BaSrS2O6 (R-3)

This crystal was modelled from BaSrSe2O6 (R-3) by replacing Se by S.

We optimised the atoms and lattice with plane-wave r2SCAN in our DFT code, keeping the symmetry. For comparison we relaxed it with the hybrid HSE06 (our DFT code) and PBEsol (our DFT code).

Computing times, on virtual CPUs of a shared Intel Xeon server
Method | k-points | One run
r2SCAN (our DFT code) | 5×5×5 | 92 s on 1 CPU
PBEsol (our DFT code) | 5×5×5 | 61 s on 1 CPU
r2SCAN+D4 (our DFT code) | 5×5×5 | 61 s on 1 CPU
rMS-RPBEl (VASP) | 5×5×5 | not given
HISS (our DFT code) | 3×3×3 | 81 s on 1 CPU
HSE06 (our DFT code) | 3×3×3 | 66 s on 1 CPU
One run is the wall time to compute the 10-atom cell from scratch, at fixed geometry with those k-points, plus any analysis of its bands, orbitals and charges, which differs between methods. Semilocal runs correct the energies, forces and stresses of HISS (our DFT code) and HSE06 (our DFT code) for a coarse k-mesh, and a single run's time leaves them out.

A machine-learned potential finds that this structure, once disturbed, distorts and gains at least 7 meV per atom. The formation energy's elemental references include the S8 molecule. The HSE06 k-mesh is coarse, which can put its gap about 0.05 eV off.

data_BaSrS2O6
_symmetry_space_group_name_H-M 'R-3'
_symmetry_Int_Tables_number 148
_cell_length_a 5.471
_cell_length_b 5.471
_cell_length_c 19.648
_cell_angle_alpha 90
_cell_angle_beta 90
_cell_angle_gamma 120
loop_
_atom_site_label
_atom_site_fract_x
_atom_site_fract_y
_atom_site_fract_z
O1 0.0656 0.2833 0.2534
S1 0 0 0.2226
Sr1 0 0 0.5
Ba1 0 0 0

At 0 K, r2SCAN finds a vibration that is very soft or unstable, though PBEsol finds no imaginary vibration at the zone centre.

Property | Method and value
Band gap (eV) | r2SCAN gives 4.96, HSE06 gives 6.02, PBEsol gives 4.43
Formation energy (eV/atom) | r2SCAN gives −2.279, HSE06 gives −2.173, PBEsol gives −2.192
Volume per atom (Å³) | r2SCAN gives 16.98, HSE06 gives 17.19, PBEsol gives 16.75
Bulk modulus (GPa) | HSE06 gives 47, PBEsol gives 48
Harmonic-mean electron mass (m_e) | r2SCAN gives 1.584, HSE06 gives 1.553, PBEsol gives 1.639

In r2SCAN the gap is indirect; the valence edge is mainly O p. The machine-learned potential MACE-MPA-0+D3(BJ) has no result, as it relaxes the crystal to another structure.